Tetragonal CsYV2O6 from first principles

CsYV2O6 was derived from CsLaTi2O6 (P4/mmm; itself made from BaTiO3 by substitution) by replacing La by Nd, then replacing Nd by Y, then replacing Ti by V.

We optimised the atoms and lattice with plane-wave PBE in VASP, keeping the symmetry. For comparison we relaxed it with the machine-learned potential PET-OMat-S.

Computing times, on virtual CPUs of a shared server
Method | k-points | One run
PBE (VASP) | 8×8×4 | 4.9 min on 4 CPUs
PET-OMat-S | n/a | under 1 s on 1 CPU
One run is the wall time to compute the 10-atom cell from scratch, at fixed geometry with those k-points, plus any analysis of its bands, orbitals and charges, which differs between methods.

A machine-learned potential finds that this structure, once disturbed, distorts and gains at least 138 meV per atom. PBE often misses the gap of magnetic compounds like this one. The density of states is a broadened average over interpolated bands, and can be 20% or more from the value at the Fermi level itself. The spins were started parallel, and another order may lie lower.

Property | PBE | PET-OMat-S
Formation energy (eV/atom) | −2.423 | n/a
Spin moment per atom (μB) | 0.19 | n/a
Volume per atom (Å³) | 11.95 | 12.30
Bulk modulus (GPa) | n/a | 161
Density of states at E_F (states/eV per atom) | 0.41 | n/a

It has no band gap in PBE, and the states at the Fermi level are mainly V d.

At 0 K, PET-OMat-S finds it unstable, with imaginary vibration at the zone centre (down to 233i cm⁻¹).

The crystal is tetragonal (P4/mmm). Its primitive cell in POSCAR format:
CsYV2O6
1.0
3.9594 0 0
0 3.9594 0
0 0 7.6228
O V Cs Y
6 2 1 1
Direct
0 0 0
0.5 0 0.7113
0 0.5 0.7113
0 0 0.5
0.5 0 0.2887
0 0.5 0.2887
0 0 0.7447
0 0 0.2553
0.5 0.5 0
0.5 0.5 0.5